Relaxed structures: Ca2AgTeO6

One point defect at a time was put into Ca2AgTeO6: O vacancy (site 2 of 6); Te-on-Ca antisite (site 1 of 2); Ag interstitial. The perfect cell has 30 atoms. Its lattice was held, and the atoms relaxed.

Ca2AgTeO6 (P1), relaxed in PBEsol:
30
Lattice="2.7437 2.9095 4.3398 5.4465 -5.5515 0.0569 8.1503 2.6658 -4.3581" pbc="T T T"
O 9.269 0.805 -4.043
O 11.492 -0.204 -2.639
Ca 8.212 0.217 -2.05
Ca 10.868 -2.497 -2.002
O 7.605 2.539 -1.958
O 4.254 1.577 -0.759
O 3.816 -1.318 -0.659
O 9.701 1.585 -0.746
O 9.263 4.25 -0.69
O 9.263 -1.31 -0.646
Te 8.188 -2.85 -0.078
Te 8.189 2.709 -0.122
Ag 5.444 -0.016 -0.02
Ag 10.891 -0.008 -0.008
O 6.566 -1.853 0.328
O 12.012 -1.845 0.341
O 1.824 1.009 0.273
O 7.271 1.017 0.286
O 12.718 1.025 0.299
O 8.789 -2.862 1.732
O 8.789 2.698 1.688
Ca 5.509 -2.441 2.321
Ca 2.718 0.396 2.312
Ca 8.165 0.404 2.325
Ca 5.509 3.118 2.277
O 4.901 -0.118 2.413
O 10.348 -0.111 2.426
O 6.997 -1.072 3.625
Te 5.485 0.051 4.249
Ag 2.741 2.886 4.306

A neutral O vacancy (site 2 of 6) in Ca2AgTeO6 (P1), 30-atom cell, relaxed in PBEsol:
29
Lattice="2.7437 2.9095 4.3398 5.4465 -5.5515 0.0569 8.1503 2.6658 -4.3581" pbc="T T T"
O 9.696 0.93 -3.64
O 11.774 -0.645 -2.848
Ca 7.966 -0.097 -2.414
Ca 11.025 -2.864 -2.259
Ca 10.498 2.594 -2.159
Ca 13.765 -0.115 -2.066
O 7.929 2.142 -1.938
O 9.439 -1.386 -1.156
O 3.818 1.559 -1.019
O 6.952 -1.692 -0.753
O 3.98 -1.516 -0.66
O 9.272 4.063 -0.654
Ag 10.948 -0.139 -0.329
O 11.864 -2.043 -0.1
Te 8.134 2.619 -0.082
Te 8.417 -2.612 -0.033
O 12.713 0.93 0.111
O 9.814 1.599 0.082
Ag 5.343 -0.133 0.254
O 7.093 1.106 0.576
O 7.255 -3.803 0.915
O 9.203 -1.925 1.534
O 8.349 3.15 1.752
Ca 5.842 2.654 2.036
Ca 8.254 0.192 2.236
O 4.59 0.274 2.479
O 6.86 -1.189 3.246
Te 5.526 -0.044 4.169
Ag 2.918 2.9 4.178

A neutral Te-on-Ca antisite (site 1 of 2) in Ca2AgTeO6 (P1), 30-atom cell, relaxed in PBEsol:
30
Lattice="2.7437 2.9095 4.3398 5.4465 -5.5515 0.0569 8.1503 2.6658 -4.3581" pbc="T T T"
Ag 8.281 2.666 -4.223
O 11.497 -0.051 -2.693
Ca 8.076 0.233 -2.024
O 7.542 2.641 -2.044
Ca 10.885 -2.201 -1.795
Te 13.742 0.286 -1.778
O 7.387 -2.966 -1.743
O 3.788 -1.438 -0.915
O 9.609 1.618 -0.863
O 4.255 1.706 -0.883
O 9.325 4.295 -0.646
O 9.079 -1.229 -0.452
Te 8.142 2.71 -0.196
Ag 5.342 -0.065 -0.135
Te 8.223 -2.886 0.01
O 7.176 1.031 0.05
O 12.041 -1.777 0.246
O 13 0.899 0.197
O 11.974 3.497 0.182
O 2.025 0.915 0.3
Ag 10.817 0.349 0.444
O 6.656 -1.86 0.79
O 8.718 2.565 1.612
O 8.951 -2.972 1.778
Ca 8.047 0.145 1.889
Ca 5.6 3.244 2.199
O 4.904 -0.44 2.35
Ca 2.762 0.394 2.381
O 6.993 -1.184 3.467
Te 5.52 0.078 4.222

A neutral Ag interstitial in Ca2AgTeO6 (P1), 30-atom cell, relaxed in PBEsol:
31
Lattice="2.7437 2.9095 4.3398 5.4465 -5.5515 0.0569 8.1503 2.6658 -4.3581" pbc="T T T"
Ag 13.508 -2.015 -3.666
O 9.315 0.799 -3.743
O 11.546 -0.233 -2.671
Ca 10.625 2.127 -2.456
Ca 7.845 -0.011 -2.204
Ca 10.94 -2.556 -2.005
O 7.771 2.321 -1.937
O 7.675 -2.813 -1.79
O 9.302 -1.111 -0.806
O 4.271 1.77 -0.587
O 3.562 -1.243 -0.54
O 9.041 4.329 -0.458
O 9.947 1.879 -0.194
Te 8.141 2.709 -0.064
Te 13.522 2.694 -0.115
Te 8.272 -2.592 0.035
Ag 10.878 0.004 -0.015
O 11.843 -1.935 0.127
Ag 5.385 0.098 0.183
O 6.53 -1.752 0.346
O 7.393 0.958 0.263
O 12.721 0.952 0.327
O 7.503 -4.165 0.863
O 8.997 -2.019 1.709
O 8.316 2.871 1.86
Ca 5.777 3.322 2.293
Ca 5.538 -2.412 2.39
Ca 8.184 0.41 2.384
O 4.588 -0.118 2.49
Ag 3.074 1.984 3.116
O 6.859 -0.965 3.51
